Tetragonal Mg3CdZr4Zn4 from first principles

This crystal was built from MgHfZn (P4/nmm) by replacing Hf by Zr, then replacing 25% of the Mg by Cd in an ordered pattern.

r2SCAN: meta-GGA DFT, gave the structure
HSE06: hybrid DFT, relaxed for itself
PBEsol: plane-wave DFT, relaxed for itself
SevenNet-l3i5: machine-learned potential, relaxed for itself

Computing times, on virtual CPUs of a shared AMD EPYC server
Method | k-points | One run
r2SCAN | 7×7×7 | 1.9 min on 1 CPU
PBEsol | 7×7×7 | 76 s on 1 CPU
r2SCAN+SOC | 7×7×7 | 2.2 min on 2 CPUs
HSE06 | 7×7×7 | 64 s on 16 CPUs
HSEsol | 7×7×7 | 51 s on 16 CPUs
SevenNet-l3i5 | n/a | under 1 s on 1 CPU
One run is the wall time to compute the 12-atom cell from scratch, at fixed geometry with those k-points, plus any analysis of its bands, orbitals and charges, which differs between methods.

HSE06 tends to make a metal's bands too wide and its moments too large, so a GGA is often nearer to measurement. The density of states is a broadened average over interpolated bands, and can be 20% or more from the value at the Fermi level itself.

Property | r2SCAN | HSE06 | PBEsol | SevenNet-l3i5
Formation energy (eV/atom) | −0.147 | −0.134 | −0.143 | −0.130
Volume per atom (Å³) | 19.38 | 19.71 | 18.92 | 20.02
Bulk modulus (GPa) | n/a | n/a | 75 | 63
Density of states within 0.4 eV of E_F (states/eV per atom) | 0.53 | 0.46 | 0.55 | n/a

It has no band gap in r2SCAN, and the states at the Fermi level are mainly Zr d. It has none in HSE06 or HSEsol either.

At 0 K, r2SCAN finds no imaginary vibration at the zone centre. Its r2SCAN energy of mixing from MgZrZn and CdZrZn in the P4/nmm structure is −15 meV/atom.

data_Mg3CdZr4Zn4
_symmetry_space_group_name_H-M 'I4mm'
_symmetry_Int_Tables_number 107
_cell_length_a 4.413
_cell_length_b 4.413
_cell_length_c 23.875
_cell_angle_alpha 90
_cell_angle_beta 90
_cell_angle_gamma 90
loop_
_atom_site_label
_atom_site_fract_x
_atom_site_fract_y
_atom_site_fract_z
Cd1 0 0 0.7938
Mg1 0 0 0.2977
Mg2 0 0.5 0.2036
Zn1 0 0 0.1313
Zn2 0 0 0.6293
Zn3 0 0.5 0.3699
Zr1 0 0 0.9507
Zr2 0 0 0.4513
Zr3 0 0.5 0.0495